W3MoSi2C6 (P3m1)

The starting structure is that of SiC (P6_3mc), with 1/2 of the Si replaced by W and 1/6 of the Si replaced by Mo in one ordered arrangement.

Method
We optimised the atoms and lattice with plane-wave r2SCAN in our DFT code, keeping the symmetry. For comparison we relaxed it with the hybrid HSE06 (our DFT code) and PBEsol (our DFT code).

Computing times, on virtual CPUs of a shared AMD EPYC server
Method | k-points | One run
r2SCAN (our DFT code) | 12×12×2 | 67 s on 1 CPU
PBEsol (our DFT code) | 12×12×2 | 45 s on 1 CPU
r2SCAN (our DFT code, second run) | 12×12×2 | 53 s on 1 CPU
MS-B86bl (VASP) | 12×12×2 | not given
HSE06 (our DFT code) | 11×11×2 | 69 s on 4 CPUs
PBEsol+DMFT (w2dynamics) | 14×14×2 | not given
One run is the wall time to compute the 12-atom cell from scratch, at fixed geometry with those k-points, plus any analysis of its bands, orbitals and charges, which differs between methods. DMFT's k-points and times are for primitive cells, which can have fewer atoms, and one run covers its bands and all the iterations of its loop.

The formation energy's elemental references include diamond-cubic C. HSE06 tends to make a metal's bands too wide and its moments too large, so a GGA is often nearer to measurement. The density of states is a broadened average over interpolated bands, and can be 20% or more from the value at the Fermi level itself.

Structure
data_W3MoSi2C6
_symmetry_space_group_name_H-M 'P3m1'
_symmetry_Int_Tables_number 156
_cell_length_a 3.112
_cell_length_b 3.112
_cell_length_c 17.07
_cell_angle_alpha 90
_cell_angle_beta 90
_cell_angle_gamma 120
loop_
_atom_site_label
_atom_site_fract_x
_atom_site_fract_y
_atom_site_fract_z
C1 0 0 0.8836
C2 0 0 0.3824
C3 0.3333 0.6667 0.71
C4 0.6667 0.3333 0.204
C5 0.6667 0.3333 0.5298
C6 0.3333 0.6667 0.0588
Si1 0.3333 0.6667 0.1699
Si2 0 0 0.4975
Mo1 0 0 0
W1 0.3333 0.6667 0.8284
W2 0.6667 0.3333 0.3277
W3 0.6667 0.3333 0.654

Stability
At 0 K, r2SCAN finds no imaginary vibration at the zone centre, though PBEsol finds it unstable against strain. In r2SCAN it is unstable against its elements.

Properties
Property | r2SCAN | HSE06 | PBEsol
Formation energy (eV/atom) | 0.313 | 0.438 | 0.368
Volume per atom (Å³) | 11.93 | 11.79 | 11.78
Density of states within 0.4 eV of E_F (states/eV per atom) | 0.46 | 0.36 | 0.48
Highest phonon at Γ (cm⁻¹) | 777 | n/a | 778

It has no band gap in r2SCAN, and the states at the Fermi level are mainly W d and Mo d. It has none in HSE06 either. Dynamical mean-field theory (PBEsol+DMFT in w2dynamics; U = 3.2 eV and J = 0.53 eV on Mo d) describes the paramagnet at 600 K. Such results depend on U and J. The paramagnet is a Fermi liquid. It has a mass enhancement of 1.0 and no large unscreened d moment.